Relaxed structures: MnCrF5

The amount of Cd in MnCrF5 was varied, by putting it in place of one Cr atom in cells of 42 and 28 atoms. In each cell the atoms and the lattice relaxed.

MnCrF5 (C2/c), spin-polarized, relaxed in r2SCAN:
{"group": "C2/c", "cell": {"a": 8.598, "b": 6.28, "c": 7.366, "beta": 115.46}, "sites": [["Cr", "4a", 0, 0, 0], ["F", "4e", 0, 0.092, 0.75], ["F", "8f", 0.0194, 0.2989, 0.466], ["F", "8f", 0.2417, 0.0344, 0.129], ["Mn", "4e", 0, 0.464, 0.75]]}

MnCrF5 (C2/c), spin-polarized, relaxed in r2SCAN+rVV10:
{"group": "C2/c", "cell": {"a": 8.561, "b": 6.246, "c": 7.335, "beta": 115.35}, "sites": [["Cr", "4a", 0, 0, 0], ["F", "4e", 0, 0.0935, 0.25], ["F", "8f", 0.0232, 0.2994, 0.9667], ["F", "8f", 0.2416, 0.0394, 0.6302], ["Mn", "4e", 0, 0.4627, 0.25]]}

MnCrF5 (C2/c), spin-polarized, relaxed in LC-ωPBE:
{"group": "C2/c", "cell": {"a": 8.637, "b": 6.328, "c": 7.419, "beta": 115.47}, "sites": [["Cr", "4a", 0, 0, 0], ["F", "4e", 0, 0.0843, 0.75], ["F", "8f", 0.0171, 0.2967, 0.4684], ["F", "8f", 0.2401, 0.0308, 0.1263], ["Mn", "4e", 0, 0.4675, 0.75]]}

Cd substituting for Cr in MnCrF5 (C2/c), 16.7% Cd, spin-polarized, relaxed in r2SCAN:
{"group": "P-1", "cell": {"a": 7.405, "b": 8.572, "c": 10.327, "alpha": 66.99, "beta": 80.85, "gamma": 64.62}, "sites": [["Cd", "1a", 0, 0, 0], ["Cr", "1d", 0.5, 0, 0], ["Cr", "2i", 0.0041, 0.6613, 0.6733], ["Cr", "2i", 0.4962, 0.3316, 0.3376], ["F", "2i", 0.0101, 0.9142, 0.2344], ["F", "2i", 0.035, 0.2896, 0.5162], ["F", "2i", 0.0368, 0.6006, 0.87], ["F", "2i", 0.1327, 0.0797, 0.3665], ["F", "2i", 0.1451, 0.4057, 0.7055], ["F", "2i", 0.1548, 0.7075, 0.0526], ["F", "2i", 0.2469, 0.3646, 0.27], ["F", "2i", 0.2489, 0.7004, 0.6056], ["F", "2i", 0.2764, 0.0413, 0.9045], ["F", "2i", 0.3688, 0.2414, 0.0116], ["F", "2i", 0.3737, 0.5678, 0.3529], ["F", "2i", 0.386, 0.9093, 0.6685], ["F", "2i", 0.4035, 0.9021, 0.1811], ["F", "2i", 0.4589, 0.5703, 0.862], ["F", "2i", 0.4638, 0.2289, 0.5386], ["Mn", "2i", 0.2385, 0.161, 0.6817], ["Mn", "2i", 0.2481, 0.8237, 0.3596], ["Mn", "2i", 0.2608, 0.4837, 0.0213]]}

Cd substituting for Cr in MnCrF5 (C2/c), 16.7% Cd, spin-polarized, relaxed in PBEsol:
{"group": "P-1", "cell": {"a": 7.39, "b": 8.549, "c": 10.344, "alpha": 66.99, "beta": 80.96, "gamma": 64.54}, "sites": [["Cd", "1a", 0, 0, 0], ["Cr", "1d", 0.5, 0, 0], ["Cr", "2i", 0.0032, 0.6617, 0.6734], ["Cr", "2i", 0.497, 0.331, 0.3383], ["F", "2i", 0.0138, 0.9082, 0.2347], ["F", "2i", 0.0412, 0.5965, 0.8691], ["F", "2i", 0.0431, 0.2834, 0.5155], ["F", "2i", 0.132, 0.0787, 0.3618], ["F", "2i", 0.1436, 0.4056, 0.7013], ["F", "2i", 0.155, 0.7088, 0.0487], ["F", "2i", 0.2479, 0.3635, 0.2694], ["F", "2i", 0.2482, 0.7005, 0.6035], ["F", "2i", 0.2773, 0.0436, 0.9017], ["F", "2i", 0.3679, 0.2404, 0.0138], ["F", "2i", 0.3718, 0.5681, 0.3548], ["F", "2i", 0.3821, 0.9114, 0.6685], ["F", "2i", 0.4014, 0.8999, 0.1788], ["F", "2i", 0.46, 0.5695, 0.8609], ["F", "2i", 0.4669, 0.2269, 0.5398], ["Mn", "2i", 0.2377, 0.1611, 0.6812], ["Mn", "2i", 0.2512, 0.8236, 0.3576], ["Mn", "2i", 0.2629, 0.484, 0.0196]]}

Cd substituting for Cr in MnCrF5 (C2/c), 16.7% Cd, spin-polarized, relaxed in r2SCAN+rVV10:
{"group": "P-1", "cell": {"a": 7.374, "b": 8.508, "c": 10.207, "alpha": 67.56, "beta": 81.14, "gamma": 64.62}, "sites": [["Cd", "1a", 0, 0, 0], ["Cr", "1d", 0.5, 0, 0], ["Cr", "2i", 0.0052, 0.6608, 0.673], ["Cr", "2i", 0.4952, 0.3318, 0.3375], ["F", "2i", 0.0052, 0.9226, 0.2372], ["F", "2i", 0.0283, 0.3036, 0.5163], ["F", "2i", 0.0329, 0.6127, 0.87], ["F", "2i", 0.1375, 0.0779, 0.3765], ["F", "2i", 0.151, 0.403, 0.7139], ["F", "2i", 0.1588, 0.7064, 0.062], ["F", "2i", 0.2446, 0.3668, 0.2691], ["F", "2i", 0.2481, 0.7031, 0.6048], ["F", "2i", 0.2768, 0.0377, 0.9045], ["F", "2i", 0.3684, 0.246, 0.0051], ["F", "2i", 0.3762, 0.5709, 0.35], ["F", "2i", 0.3916, 0.9119, 0.6651], ["F", "2i", 0.3998, 0.9103, 0.1822], ["F", "2i", 0.4563, 0.5762, 0.8627], ["F", "2i", 0.4599, 0.2342, 0.5391], ["Mn", "2i", 0.2376, 0.1625, 0.6812], ["Mn", "2i", 0.248, 0.8254, 0.3608], ["Mn", "2i", 0.2603, 0.4861, 0.0219]]}

Cd substituting for Cr in MnCrF5 (C2/c), 25% Cd, spin-polarized, relaxed in r2SCAN:
{"group": "P-1", "cell": {"a": 6.325, "b": 7.436, "c": 8.638, "alpha": 97.55, "beta": 90.74, "gamma": 113.81}, "sites": [["Cd", "1a", 0, 0, 0], ["Cr", "1f", 0.5, 0, 0.5], ["Cr", "2i", 0.2469, 0.5096, 0.2512], ["F", "2i", 0.0045, 0.4146, 0.7075], ["F", "2i", 0.0076, 0.2803, 0.1372], ["F", "2i", 0.1547, 0.1316, 0.7952], ["F", "2i", 0.1903, 0.9827, 0.4607], ["F", "2i", 0.203, 0.3767, 0.4326], ["F", "2i", 0.3009, 0.6295, 0.0681], ["F", "2i", 0.3314, 0.0101, 0.0596], ["F", "2i", 0.3858, 0.8588, 0.6689], ["F", "2i", 0.4703, 0.7506, 0.3784], ["F", "2i", 0.4937, 0.5591, 0.7816], ["Mn", "2i", 0.1588, 0.2409, 0.6123], ["Mn", "2i", 0.3536, 0.7633, 0.8784]]}

Cd substituting for Cr in MnCrF5 (C2/c), 25% Cd, spin-polarized, relaxed in PBEsol:
{"group": "P-1", "cell": {"a": 6.354, "b": 7.411, "c": 8.624, "alpha": 82.11, "beta": 89.98, "gamma": 66.51}, "sites": [["Cd", "1a", 0, 0, 0], ["Cr", "1f", 0.5, 0, 0.5], ["Cr", "2i", 0.2459, 0.4906, 0.2511], ["F", "2i", 0.0024, 0.5869, 0.6991], ["F", "2i", 0.004, 0.7161, 0.1367], ["F", "2i", 0.1447, 0.8676, 0.7922], ["F", "2i", 0.1919, 0.0175, 0.4667], ["F", "2i", 0.2066, 0.6304, 0.4285], ["F", "2i", 0.2988, 0.3643, 0.0704], ["F", "2i", 0.3312, 0.9859, 0.0511], ["F", "2i", 0.3962, 0.1345, 0.6753], ["F", "2i", 0.4699, 0.2528, 0.3804], ["F", "2i", 0.4984, 0.5659, 0.2086], ["Mn", "2i", 0.1536, 0.7628, 0.6083], ["Mn", "2i", 0.3566, 0.2352, 0.8806]]}

Cd substituting for Cr in MnCrF5 (C2/c), 25% Cd, spin-polarized, relaxed in r2SCAN+rVV10:
{"group": "P-1", "cell": {"a": 6.263, "b": 7.401, "c": 8.572, "alpha": 96.87, "beta": 91.82, "gamma": 114.12}, "sites": [["Cd", "1a", 0, 0, 0], ["Cr", "1f", 0.5, 0, 0.5], ["Cr", "2i", 0.2463, 0.5101, 0.2506], ["F", "2i", 0.0068, 0.2768, 0.1369], ["F", "2i", 0.0081, 0.4144, 0.7204], ["F", "2i", 0.1714, 0.1322, 0.8002], ["F", "2i", 0.1898, 0.9853, 0.4515], ["F", "2i", 0.1951, 0.3834, 0.4369], ["F", "2i", 0.3062, 0.6218, 0.0617], ["F", "2i", 0.3329, 0.0044, 0.0709], ["F", "2i", 0.3685, 0.848, 0.6618], ["F", "2i", 0.4709, 0.7539, 0.3759], ["F", "2i", 0.4902, 0.557, 0.7714], ["Mn", "2i", 0.1623, 0.2438, 0.6167], ["Mn", "2i", 0.3524, 0.7612, 0.8747]]}

Cd substituting for Cr in MnCrF5 (C2/c), 25% Cd, spin-polarized, relaxed in HSE06:
{"group": "P-1", "cell": {"a": 6.417, "b": 7.448, "c": 8.747, "alpha": 81.94, "beta": 89.63, "gamma": 67.12}, "sites": [["Cd", "1a", 0, 0, 0], ["Cr", "1f", 0.5, 0, 0.5], ["Cr", "2i", 0.2471, 0.4912, 0.2534], ["F", "2i", 0.0016, 0.4137, 0.3133], ["F", "2i", 0.0131, 0.7164, 0.1434], ["F", "2i", 0.1277, 0.8675, 0.786], ["F", "2i", 0.192, 0.0156, 0.4745], ["F", "2i", 0.216, 0.631, 0.4298], ["F", "2i", 0.2863, 0.3659, 0.0796], ["F", "2i", 0.3273, 0.9844, 0.0419], ["F", "2i", 0.4086, 0.1288, 0.6725], ["F", "2i", 0.4667, 0.2519, 0.3798], ["F", "2i", 0.499, 0.5603, 0.2075], ["Mn", "2i", 0.1495, 0.7643, 0.6053], ["Mn", "2i", 0.3583, 0.2331, 0.8838]]}

Cd substituting for Cr in MnCrF5 (C2/c), 25% Cd, spin-polarized, relaxed in LC-ωPBE:
{"group": "P-1", "cell": {"a": 6.424, "b": 7.441, "c": 8.751, "alpha": 81.87, "beta": 89.7, "gamma": 67.03}, "sites": [["Cd", "1a", 0, 0, 0], ["Cr", "1f", 0.5, 0, 0.5], ["Cr", "2i", 0.2462, 0.4917, 0.2533], ["F", "2i", 0.0004, 0.4139, 0.3118], ["F", "2i", 0.0132, 0.7174, 0.1425], ["F", "2i", 0.1268, 0.8723, 0.7835], ["F", "2i", 0.1925, 0.0145, 0.4732], ["F", "2i", 0.2127, 0.6324, 0.4295], ["F", "2i", 0.2856, 0.3668, 0.0798], ["F", "2i", 0.3268, 0.9849, 0.0432], ["F", "2i", 0.4055, 0.1306, 0.6707], ["F", "2i", 0.4655, 0.2517, 0.3795], ["F", "2i", 0.4978, 0.5601, 0.2083], ["Mn", "2i", 0.1469, 0.767, 0.6043], ["Mn", "2i", 0.3577, 0.2333, 0.8835]]}
